Relaxed structures: CuGaSe2

Biaxial strain was applied to CuGaSe2 in the (001) plane. Positive strain is tensile. The atoms and the rest of the lattice relaxed, so that the only stress is the imposed one.

CuGaSe2 (I-42d), relaxed in PBE+D3(BJ) (CP2K):
{"group": "I-42d", "cell": {"a": 5.626, "c": 11.152}, "sites": [["Cu", "4a", 0, 0, 0], ["Ga", "4b", 0, 0, 0.5], ["Se", "8d", 0.2444, 0.75, 0.125]]}

CuGaSe2 (I-42d), -1.2% biaxial strain in the (001) plane, relaxed in r2SCAN (VASP):
{"group": "I-42d", "cell": {"a": 5.543, "c": 11.254}, "sites": [["Cu", "4a", 0, 0, 0], ["Ga", "4b", 0, 0, 0.5], ["Se", "8d", 0.2455, 0.75, 0.125]]}

CuGaSe2 (I-42d), -1.2% biaxial strain in the (001) plane, relaxed in PBEsol (GPAW):
{"group": "I-42d", "cell": {"a": 5.523, "c": 11.28}, "sites": [["Cu", "4a", 0, 0, 0], ["Ga", "4b", 0, 0, 0.5], ["Se", "8d", 0.2405, 0.75, 0.125]]}

CuGaSe2 (I-42d), -1.2% biaxial strain in the (001) plane, relaxed in PBE+D3(BJ) (CP2K):
{"group": "I-42d", "cell": {"a": 5.559, "c": 11.315}, "sites": [["Cu", "4a", 0, 0, 0], ["Ga", "4b", 0, 0, 0.5], ["Se", "8d", 0.2436, 0.75, 0.125]]}

CuGaSe2 (I-42d), +1.2% biaxial strain in the (001) plane, relaxed in r2SCAN (VASP):
{"group": "I-42d", "cell": {"a": 5.678, "c": 10.945}, "sites": [["Cu", "4a", 0, 0, 0], ["Ga", "4b", 0, 0, 0.5], ["Se", "8d", 0.2473, 0.75, 0.125]]}

CuGaSe2 (I-42d), +1.2% biaxial strain in the (001) plane, relaxed in PBEsol (GPAW):
{"group": "I-42d", "cell": {"a": 5.657, "c": 10.953}, "sites": [["Cu", "4a", 0, 0, 0], ["Ga", "4b", 0, 0, 0.5], ["Se", "8d", 0.242, 0.75, 0.125]]}

CuGaSe2 (I-42d), +1.2% biaxial strain in the (001) plane, relaxed in PBE+D3(BJ) (CP2K):
{"group": "I-42d", "cell": {"a": 5.694, "c": 10.986}, "sites": [["Cu", "4a", 0, 0, 0], ["Ga", "4b", 0, 0, 0.5], ["Se", "8d", 0.2451, 0.75, 0.125]]}

CuGaSe2 (I-42d), +2.4% biaxial strain in the (001) plane, relaxed in r2SCAN (VASP):
{"group": "I-42d", "cell": {"a": 5.745, "c": 10.784}, "sites": [["Cu", "4a", 0, 0, 0], ["Ga", "4b", 0, 0, 0.5], ["Se", "8d", 0.2482, 0.75, 0.125]]}

CuGaSe2 (I-42d), +2.4% biaxial strain in the (001) plane, relaxed in PBEsol (GPAW):
{"group": "I-42d", "cell": {"a": 5.724, "c": 10.788}, "sites": [["Cu", "4a", 0, 0, 0], ["Ga", "4b", 0, 0, 0.5], ["Se", "8d", 0.2428, 0.75, 0.125]]}

CuGaSe2 (I-42d), +2.4% biaxial strain in the (001) plane, relaxed in PBE+D3(BJ) (CP2K):
{"group": "I-42d", "cell": {"a": 5.761, "c": 10.82}, "sites": [["Cu", "4a", 0, 0, 0], ["Ga", "4b", 0, 0, 0.5], ["Se", "8d", 0.2459, 0.75, 0.125]]}

CuGaSe2 (I-42d), +2.4% biaxial strain in the (001) plane, other dimensions held, relaxed in r2SCAN (VASP):
{"group": "I-42d", "cell": {"a": 5.745, "c": 11.101}, "sites": [["Cu", "4a", 0, 0, 0], ["Ga", "4b", 0, 0, 0.5], ["Se", "8d", 0.2485, 0.75, 0.125]]}

CuGaSe2 (I-42d), +2.4% biaxial strain in the (001) plane, other dimensions held, relaxed in PBEsol (GPAW):
{"group": "I-42d", "cell": {"a": 5.724, "c": 11.117}, "sites": [["Cu", "4a", 0, 0, 0], ["Ga", "4b", 0, 0, 0.5], ["Se", "8d", 0.2428, 0.75, 0.125]]}

CuGaSe2 (I-42d), +2.4% biaxial strain in the (001) plane, other dimensions held, relaxed in PBE+D3(BJ) (CP2K):
{"group": "I-42d", "cell": {"a": 5.761, "c": 11.152}, "sites": [["Cu", "4a", 0, 0, 0], ["Ga", "4b", 0, 0, 0.5], ["Se", "8d", 0.2458, 0.75, 0.125]]}
